Relaxed structures: ZrTiSnS6

In ZrTiSnS6, every Sn atom was replaced by V or Hf. Each began in the structure of ZrTiSnS6, and the atoms and the lattice relaxed within its symmetry.

ZrTiSnS6 (Cm), relaxed in BEEF-vdW (VASP):
{"group": "Cm", "cell": {"a": 13.975, "b": 3.617, "c": 9.044, "beta": 108.61}, "sites": [["S", "2a", 0.0375, 0, 0.2924], ["S", "2a", 0.1185, 0.5, 0.0212], ["S", "2a", 0.1963, 0.5, 0.6203], ["S", "2a", 0.3079, 0, 0.363], ["S", "2a", 0.37, 0, 0.9784], ["S", "2a", 0.4684, 0.5, 0.7222], ["Sn", "2a", 0.3329, 0, 0.6731], ["Ti", "2a", 0.4936, 0.5, 0.0173], ["Zr", "2a", 0.1748, 0.5, 0.3123]]}

ZrTiSnS6 (Cm), relaxed in r2SCAN+rVV10 (our DFT code):
{"group": "Cm", "cell": {"a": 13.235, "b": 3.585, "c": 8.674, "beta": 105.53}, "sites": [["S", "2a", 0.031, 0, 0.2961], ["S", "2a", 0.1247, 0.5, 0.0165], ["S", "2a", 0.1926, 0.5, 0.63], ["S", "2a", 0.3126, 0, 0.3605], ["S", "2a", 0.3658, 0, 0.9817], ["S", "2a", 0.4723, 0.5, 0.7137], ["Sn", "2a", 0.3328, 0, 0.6727], ["Ti", "2a", 0.4949, 0.5, 0.0134], ["Zr", "2a", 0.1732, 0.5, 0.3153]]}

ZrTiSnS6 (Cm), relaxed in optB88-vdW (CP2K):
{"group": "Cm", "cell": {"a": 13.123, "b": 3.609, "c": 8.714, "beta": 104.81}, "sites": [["S", "2a", 0.031, 0, 0.2968], ["S", "2a", 0.126, 0.5, 0.0155], ["S", "2a", 0.1873, 0.5, 0.6249], ["S", "2a", 0.3134, 0, 0.3547], ["S", "2a", 0.3653, 0, 0.9874], ["S", "2a", 0.4753, 0.5, 0.7168], ["Sn", "2a", 0.3319, 0, 0.675], ["Ti", "2a", 0.495, 0.5, 0.0172], ["Zr", "2a", 0.1748, 0.5, 0.3117]]}

ZrTiVS6 (Cm), spin-polarized, relaxed in r2SCAN+D3(BJ) (our DFT code):
{"group": "Cm", "cell": {"a": 12.919, "b": 3.51, "c": 8.252, "beta": 106.34}, "sites": [["S", "2a", 0.019, 0, 0.291], ["S", "2a", 0.1348, 0.5, 0.0172], ["S", "2a", 0.2039, 0.5, 0.6551], ["S", "2a", 0.3115, 0, 0.3764], ["S", "2a", 0.3642, 0, 0.9654], ["S", "2a", 0.4651, 0.5, 0.6912], ["Ti", "2a", 0.0015, 0, 0.9857], ["V", "2a", 0.3346, 0, 0.6768], ["Zr", "2a", 0.1656, 0.5, 0.3412]]}

ZrTiVS6 (Cm), spin-polarized, relaxed in HSE06+D3(BJ) (our DFT code):
{"group": "Cm", "cell": {"a": 12.559, "b": 3.468, "c": 8.066, "beta": 105.31}, "sites": [["S", "2a", 0.0156, 0, 0.2947], ["S", "2a", 0.1376, 0.5, 0.0158], ["S", "2a", 0.2021, 0.5, 0.6582], ["S", "2a", 0.3143, 0, 0.3752], ["S", "2a", 0.3621, 0, 0.9672], ["S", "2a", 0.4689, 0.5, 0.6895], ["Ti", "2a", 0.0007, 0, 0.9852], ["V", "2a", 0.3346, 0, 0.6738], ["Zr", "2a", 0.1641, 0.5, 0.3404]]}

ZrTiHfS6 (Cm), relaxed in BEEF-vdW (VASP):
{"group": "Cm", "cell": {"a": 13.947, "b": 3.601, "c": 8.832, "beta": 108.62}, "sites": [["Hf", "2a", 0.1662, 0.5, 0.3271], ["S", "2a", 0.0317, 0, 0.2897], ["S", "2a", 0.1263, 0.5, 0.0272], ["S", "2a", 0.1968, 0.5, 0.6299], ["S", "2a", 0.3006, 0, 0.3656], ["S", "2a", 0.3744, 0, 0.975], ["S", "2a", 0.47, 0.5, 0.712], ["Ti", "2a", 0.0003, 0, 0.0008], ["Zr", "2a", 0.3337, 0, 0.6728]]}

ZrTiHfS6 (Cm), relaxed in r2SCAN+rVV10 (our DFT code):
{"group": "Cm", "cell": {"a": 13.209, "b": 3.579, "c": 8.512, "beta": 105.37}, "sites": [["Hf", "2a", 0.3341, 0, 0.6729], ["S", "2a", 0.0248, 0, 0.2929], ["S", "2a", 0.1302, 0.5, 0.0197], ["S", "2a", 0.1946, 0.5, 0.6399], ["S", "2a", 0.308, 0, 0.3646], ["S", "2a", 0.3689, 0, 0.978], ["S", "2a", 0.4735, 0.5, 0.7053], ["Ti", "2a", 0.4997, 0.5, 0.9992], ["Zr", "2a", 0.1661, 0.5, 0.3276]]}

ZrTiHfS6 (Cm), relaxed in optB88-vdW (CP2K):
{"group": "Cm", "cell": {"a": 13.091, "b": 3.571, "c": 8.454, "beta": 104.93}, "sites": [["Hf", "2a", 0.3343, 0, 0.673], ["S", "2a", 0.0232, 0, 0.295], ["S", "2a", 0.132, 0.5, 0.0181], ["S", "2a", 0.1935, 0.5, 0.6417], ["S", "2a", 0.3095, 0, 0.3633], ["S", "2a", 0.367, 0, 0.979], ["S", "2a", 0.4747, 0.5, 0.703], ["Ti", "2a", 0.4998, 0.5, 0.9994], ["Zr", "2a", 0.166, 0.5, 0.3275]]}

ZrTiVS6 (Cm), held on the lattice of ZrTiSnS6, spin-polarized, relaxed in r2SCAN+D3(BJ) (our DFT code):
{"group": "Cm", "cell": {"a": 13.189, "b": 3.582, "c": 8.652, "beta": 105.38}, "sites": [["S", "2a", 0.0235, 0, 0.2769], ["S", "2a", 0.1318, 0.5, 0.0194], ["S", "2a", 0.2036, 0.5, 0.6443], ["S", "2a", 0.3087, 0, 0.3834], ["S", "2a", 0.366, 0, 0.9591], ["S", "2a", 0.4589, 0.5, 0.699], ["Ti", "2a", 0.0058, 0, 0.9859], ["V", "2a", 0.3327, 0, 0.6888], ["Zr", "2a", 0.169, 0.5, 0.3431]]}

ZrTiVS6 (Cm), held on the lattice of ZrTiSnS6, spin-polarized, relaxed in rVV10 (our DFT code):
{"group": "Cm", "cell": {"a": 13.162, "b": 3.63, "c": 8.744, "beta": 104.56}, "sites": [["S", "2a", 0.0237, 0, 0.277], ["S", "2a", 0.1308, 0.5, 0.014], ["S", "2a", 0.203, 0.5, 0.6406], ["S", "2a", 0.3102, 0, 0.3714], ["S", "2a", 0.3622, 0, 0.9646], ["S", "2a", 0.4572, 0.5, 0.7004], ["Ti", "2a", 0.0065, 0, 0.9931], ["V", "2a", 0.3329, 0, 0.7], ["Zr", "2a", 0.1736, 0.5, 0.3389]]}

ZrTiVS6 (Cm), held on the lattice of ZrTiSnS6, spin-polarized, relaxed in HSE06+D3(BJ) (our DFT code):
{"group": "Cm", "cell": {"a": 12.806, "b": 3.539, "c": 8.455, "beta": 104.34}, "sites": [["S", "2a", 0.0189, 0, 0.2827], ["S", "2a", 0.1352, 0.5, 0.0221], ["S", "2a", 0.2027, 0.5, 0.6503], ["S", "2a", 0.3114, 0, 0.3848], ["S", "2a", 0.3642, 0, 0.9581], ["S", "2a", 0.4652, 0.5, 0.6962], ["Ti", "2a", 0.0034, 0, 0.9837], ["V", "2a", 0.3339, 0, 0.6785], ["Zr", "2a", 0.165, 0.5, 0.3437]]}
